Relaxed structures: Sc2VPO8

Hydrostatic pressure was applied to Sc2VPO8. The atoms and the lattice relaxed at each pressure.

Sc2VPO8 (I-4m2), relaxed in HSE06 (VASP):
{"group": "I-4m2", "cell": {"a": 6.709, "c": 5.939}, "sites": [["O", "8i", 0, 0.178, 0.6628], ["O", "8i", 0, 0.3093, 0.0645], ["P", "2b", 0, 0, 0.5], ["Sc", "2a", 0, 0, 0], ["Sc", "2d", 0, 0.5, 0.75], ["V", "2c", 0, 0.5, 0.25]]}

Sc2VPO8 (I-4m2), relaxed in PBEsol (GPAW):
{"group": "I-4m2", "cell": {"a": 6.694, "c": 5.925}, "sites": [["O", "8i", 0, 0.1802, 0.3337], ["O", "8i", 0, 0.308, 0.9369], ["P", "2b", 0, 0, 0.5], ["Sc", "2a", 0, 0, 0], ["Sc", "2c", 0, 0.5, 0.25], ["V", "2d", 0, 0.5, 0.75]]}

Sc2VPO8 (I-4m2), relaxed in LAK (VASP):
{"group": "I-4m2", "cell": {"a": 6.74, "c": 6.008}, "sites": [["O", "8i", 0, 0.178, 0.3382], ["O", "8i", 0, 0.3082, 0.9378], ["P", "2b", 0, 0, 0.5], ["Sc", "2a", 0, 0, 0], ["Sc", "2c", 0, 0.5, 0.25], ["V", "2d", 0, 0.5, 0.75]]}

Sc2VPO8 (I-4m2), at 1.5 GPa, relaxed in HSE06 (VASP):
{"group": "I-4m2", "cell": {"a": 6.684, "c": 5.93}, "sites": [["O", "8i", 0, 0.1785, 0.3372], ["O", "8i", 0, 0.3089, 0.9355], ["P", "2b", 0, 0, 0.5], ["Sc", "2a", 0, 0, 0], ["Sc", "2c", 0, 0.5, 0.25], ["V", "2d", 0, 0.5, 0.75]]}

Sc2VPO8 (I-4m2), at 1.5 GPa, relaxed in PBEsol (GPAW):
{"group": "I-4m2", "cell": {"a": 6.669, "c": 5.915}, "sites": [["O", "8i", 0, 0.1808, 0.3337], ["O", "8i", 0, 0.3076, 0.937], ["P", "2b", 0, 0, 0.5], ["Sc", "2a", 0, 0, 0], ["Sc", "2c", 0, 0.5, 0.25], ["V", "2d", 0, 0.5, 0.75]]}

Sc2VPO8 (I-4m2), at 1.5 GPa, relaxed in r2SCAN (VASP):
{"group": "I-4m2", "cell": {"a": 6.686, "c": 5.95}, "sites": [["O", "8i", 0, 0.1791, 0.6625], ["O", "8i", 0, 0.3078, 0.0635], ["P", "2b", 0, 0, 0.5], ["Sc", "2a", 0, 0, 0], ["Sc", "2d", 0, 0.5, 0.75], ["V", "2c", 0, 0.5, 0.25]]}

Sc2VPO8 (I-4m2), at 1.5 GPa, relaxed in LAK (VASP):
{"group": "I-4m2", "cell": {"a": 6.716, "c": 5.996}, "sites": [["O", "8i", 0, 0.1784, 0.3382], ["O", "8i", 0, 0.3078, 0.9379], ["P", "2b", 0, 0, 0.5], ["Sc", "2a", 0, 0, 0], ["Sc", "2c", 0, 0.5, 0.25], ["V", "2d", 0, 0.5, 0.75]]}

Sc2VPO8 (I-4m2), at 3 GPa, relaxed in HSE06 (VASP):
{"group": "I-4m2", "cell": {"a": 6.66, "c": 5.92}, "sites": [["O", "8i", 0, 0.179, 0.3372], ["O", "8i", 0, 0.3085, 0.9356], ["P", "2b", 0, 0, 0.5], ["Sc", "2a", 0, 0, 0], ["Sc", "2c", 0, 0.5, 0.25], ["V", "2d", 0, 0.5, 0.75]]}

Sc2VPO8 (I-4m2), at 3 GPa, relaxed in PBEsol (GPAW):
{"group": "I-4m2", "cell": {"a": 6.646, "c": 5.905}, "sites": [["O", "8i", 0, 0.1813, 0.6663], ["O", "8i", 0, 0.3072, 0.063], ["P", "2b", 0, 0, 0.5], ["Sc", "2a", 0, 0, 0], ["Sc", "2d", 0, 0.5, 0.75], ["V", "2c", 0, 0.5, 0.25]]}

Sc2VPO8 (I-4m2), at 3 GPa, relaxed in r2SCAN (VASP):
{"group": "I-4m2", "cell": {"a": 6.662, "c": 5.94}, "sites": [["O", "8i", 0, 0.1795, 0.6625], ["O", "8i", 0, 0.3075, 0.0634], ["P", "2b", 0, 0, 0.5], ["Sc", "2a", 0, 0, 0], ["Sc", "2d", 0, 0.5, 0.75], ["V", "2c", 0, 0.5, 0.25]]}

Sc2VPO8 (I-4m2), at 3 GPa, relaxed in LAK (VASP):
{"group": "I-4m2", "cell": {"a": 6.694, "c": 5.986}, "sites": [["O", "8i", 0, 0.1789, 0.3382], ["O", "8i", 0, 0.3075, 0.938], ["P", "2b", 0, 0, 0.5], ["Sc", "2a", 0, 0, 0], ["Sc", "2c", 0, 0.5, 0.25], ["V", "2d", 0, 0.5, 0.75]]}

Sc2VPO8 (I-4m2), at 6 GPa, relaxed in HSE06 (VASP):
{"group": "I-4m2", "cell": {"a": 6.616, "c": 5.901}, "sites": [["O", "8i", 0, 0.18, 0.3372], ["O", "8i", 0, 0.3078, 0.9358], ["P", "2b", 0, 0, 0.5], ["Sc", "2a", 0, 0, 0], ["Sc", "2c", 0, 0.5, 0.25], ["V", "2d", 0, 0.5, 0.75]]}

Sc2VPO8 (I-4m2), at 6 GPa, relaxed in PBEsol (GPAW):
{"group": "I-4m2", "cell": {"a": 6.602, "c": 5.884}, "sites": [["O", "8i", 0, 0.1821, 0.3337], ["O", "8i", 0, 0.3066, 0.9372], ["P", "2b", 0, 0, 0.5], ["Sc", "2a", 0, 0, 0], ["Sc", "2c", 0, 0.5, 0.25], ["V", "2d", 0, 0.5, 0.75]]}

Sc2VPO8 (I-4m2), at 6 GPa, relaxed in r2SCAN (VASP):
{"group": "I-4m2", "cell": {"a": 6.62, "c": 5.92}, "sites": [["O", "8i", 0, 0.1804, 0.6626], ["O", "8i", 0, 0.3069, 0.0632], ["P", "2b", 0, 0, 0.5], ["Sc", "2a", 0, 0, 0], ["Sc", "2d", 0, 0.5, 0.75], ["V", "2c", 0, 0.5, 0.25]]}

Sc2VPO8 (I-4m2), at 6 GPa, relaxed in LAK (VASP):
{"group": "I-4m2", "cell": {"a": 6.652, "c": 5.964}, "sites": [["O", "8i", 0, 0.1798, 0.3382], ["O", "8i", 0, 0.307, 0.9383], ["P", "2b", 0, 0, 0.5], ["Sc", "2a", 0, 0, 0], ["Sc", "2c", 0, 0.5, 0.25], ["V", "2d", 0, 0.5, 0.75]]}
